Magnetic moments of Ta3Co3Ge2Si (P21/m)

The starting structure is that of HfPdGe (P21/m), with Pd replaced by Co, the Ge on one of its sites replaced by Si, and Hf replaced by Ta.

Method
VASP relaxed the atoms and the lattice in PBE, with PBE PAW potentials (Si, Co, Ge_d, Ta_pv), a 520 eV cutoff, Gaussian smearing of 0.1 eV and 4×7×3 k-points along the computed cell's own vectors. The spins are collinear and spin–orbit coupling is left out, so no moment has an orbital part. An atom's moment is the part within a sphere round it, so the atoms' moments needn't add up to the cell's.

Computing times, on virtual CPUs of a shared Intel Xeon server
Method | k-points | Work | Runs | Total CPU time
PBE (VASP) | 4×7×3 | 1 cell of 18 atoms, relaxed | 5 | 3.1 h
A total includes any relaxation, mostly from another method's geometry, and further runs for band edges, spin states, other properties or references, whose cells and meshes can differ.

The PBE formation energy is against the pure elements, each relaxed by the same method, and has no fitted corrections. In a test on known compounds, such values lay typically 0.05 eV per atom from measured enthalpies, and over 0.18 in one case of ten. It doesn't show whether the crystal is stable against other compounds.

Structure
The crystal is monoclinic (P21/m). Its 18-atom cell in fractional coordinates:
a, b, c = 6.252, 3.715, 10.772 Å; α, β, γ = 90°, 90.27°, 90°
Si 0.7721 0.75 0.4238
Si 0.2279 0.25 0.5762
Co 0.991 0.25 0.9094
Co 0.009 0.75 0.0906
Co 0.86 0.25 0.5385
Co 0.14 0.75 0.4615
Co 0.3496 0.25 0.7847
Co 0.6504 0.75 0.2153
Ge 0.2759 0.75 0.2508
Ge 0.7241 0.25 0.7492
Ge 0.2359 0.75 0.9102
Ge 0.7641 0.25 0.0898
Ta 0.6626 0.75 0.9242
Ta 0.3374 0.25 0.0758
Ta 0.517 0.75 0.6166
Ta 0.483 0.25 0.3834
Ta 0.0207 0.75 0.7019
Ta 0.9793 0.25 0.2981

Spin moments in μB, in the same order of atoms:
PBE: 0.00 0.00 0.00 0.00 0.00 0.00 0.00 0.00 0.00 0.00 0.00 0.00 0.00 0.00 0.00 0.00 0.00 0.00

Results
Net spin moment of the 18-atom cell: PBE gives 0.00 μB
Formation energy: PBE gives −0.495 eV/atom
Volume: PBE gives 13.90 Å³ per atom

In PBE the state given has no atom with a moment of 0.1 μB or more, and no gap or one of under 0.1 eV. Its spins started with sizes of 2.5 μB on Co. The crystal was first relaxed from a start with parallel spins, and two other patterns of signs were then tried at that geometry. Both ended with much the same moments as the first. An order that wasn't tried may lie lower. The relaxation kept the symmetry of the atoms and their starting spins. Any distortions of under 0.02 Å were then averaged out.